Relaxed structures: MgSnN2

A uniaxial stress strained MgSnN2 along [100]. Positive strain is tensile. The atoms and the rest of the lattice relaxed, so that the only stress is the imposed one.

MgSnN2 (I-42d), -2% uniaxial strain along [100], relaxed in r2SCAN (VASP):
{"group": "I2_12_12_1", "cell": {"a": 4.731, "b": 4.862, "c": 9.649}, "sites": [["Mg", "4c", 0, 0.25, 0.6244], ["N", "4a", 0.2485, 0, 0.25], ["N", "4b", 0.25, 0.4963, 0], ["Sn", "4c", 0, 0.25, 0.1256]]}

MgSnN2 (I-42d), -2% uniaxial strain along [100], relaxed in PBEsol (Quantum ESPRESSO):
{"group": "I2_12_12_1", "cell": {"a": 4.737, "b": 4.868, "c": 9.637}, "sites": [["Mg", "4c", 0, 0.25, 0.6244], ["N", "4a", 0.248, 0, 0.25], ["N", "4b", 0.25, 0.4957, 0], ["Sn", "4c", 0, 0.25, 0.1256]]}

MgSnN2 (I-42d), -1% uniaxial strain along [100], relaxed in r2SCAN (VASP):
{"group": "I2_12_12_1", "cell": {"a": 4.779, "b": 4.844, "c": 9.609}, "sites": [["Mg", "4c", 0, 0.25, 0.6247], ["N", "4a", 0.2477, 0, 0.25], ["N", "4b", 0.25, 0.4966, 0], ["Sn", "4c", 0, 0.25, 0.1253]]}

MgSnN2 (I-42d), -1% uniaxial strain along [100], relaxed in PBEsol (Quantum ESPRESSO):
{"group": "I2_12_12_1", "cell": {"a": 4.785, "b": 4.85, "c": 9.596}, "sites": [["Mg", "4c", 0, 0.25, 0.6247], ["N", "4a", 0.2472, 0, 0.25], ["N", "4b", 0.25, 0.496, 0], ["Sn", "4c", 0, 0.25, 0.1253]]}

MgSnN2 (I-42d), +1% uniaxial strain along [100], relaxed in r2SCAN (VASP):
{"group": "I2_12_12_1", "cell": {"a": 4.812, "b": 4.876, "c": 9.53}, "sites": [["Mg", "4c", 0, 0.25, 0.6247], ["N", "4a", 0.2472, 0.5, 0.25], ["N", "4b", 0.25, 0.0039, 0], ["Sn", "4c", 0, 0.25, 0.1253]]}

MgSnN2 (I-42d), +1% uniaxial strain along [100], relaxed in PBEsol (Quantum ESPRESSO):
{"group": "I2_12_12_1", "cell": {"a": 4.818, "b": 4.882, "c": 9.514}, "sites": [["Mg", "4c", 0, 0.25, 0.6247], ["N", "4a", 0.2466, 0.5, 0.25], ["N", "4b", 0.25, 0.0045, 0], ["Sn", "4c", 0, 0.25, 0.1253]]}

MgSnN2 (I-42d), +2% uniaxial strain along [100], relaxed in r2SCAN (VASP):
{"group": "I2_12_12_1", "cell": {"a": 4.796, "b": 4.924, "c": 9.491}, "sites": [["Mg", "4c", 0, 0.25, 0.6244], ["N", "4a", 0.2474, 0.5, 0.25], ["N", "4b", 0.25, 0.0047, 0], ["Sn", "4c", 0, 0.25, 0.1256]]}

MgSnN2 (I-42d), +2% uniaxial strain along [100], relaxed in PBEsol (Quantum ESPRESSO):
{"group": "I2_12_12_1", "cell": {"a": 4.803, "b": 4.93, "c": 9.473}, "sites": [["Mg", "4c", 0, 0.25, 0.6244], ["N", "4a", 0.2469, 0.5, 0.25], ["N", "4b", 0.25, 0.0053, 0], ["Sn", "4c", 0, 0.25, 0.1256]]}

MgSnN2 (I-42d), +2% uniaxial strain along [100], other dimensions held, relaxed in r2SCAN (VASP):
{"group": "I2_12_12_1", "cell": {"a": 4.828, "b": 4.924, "c": 9.569}, "sites": [["Mg", "4c", 0, 0.25, 0.6246], ["N", "4a", 0.2462, 0.5, 0.25], ["N", "4b", 0.25, 0.0053, 0], ["Sn", "4c", 0, 0.25, 0.1254]]}

MgSnN2 (I-42d), +2% uniaxial strain along [100], other dimensions held, relaxed in PBEsol (Quantum ESPRESSO):
{"group": "I2_12_12_1", "cell": {"a": 4.834, "b": 4.93, "c": 9.555}, "sites": [["Mg", "4c", 0, 0.25, 0.6245], ["N", "4a", 0.2456, 0.5, 0.25], ["N", "4b", 0.25, 0.0059, 0], ["Sn", "4c", 0, 0.25, 0.1254]]}
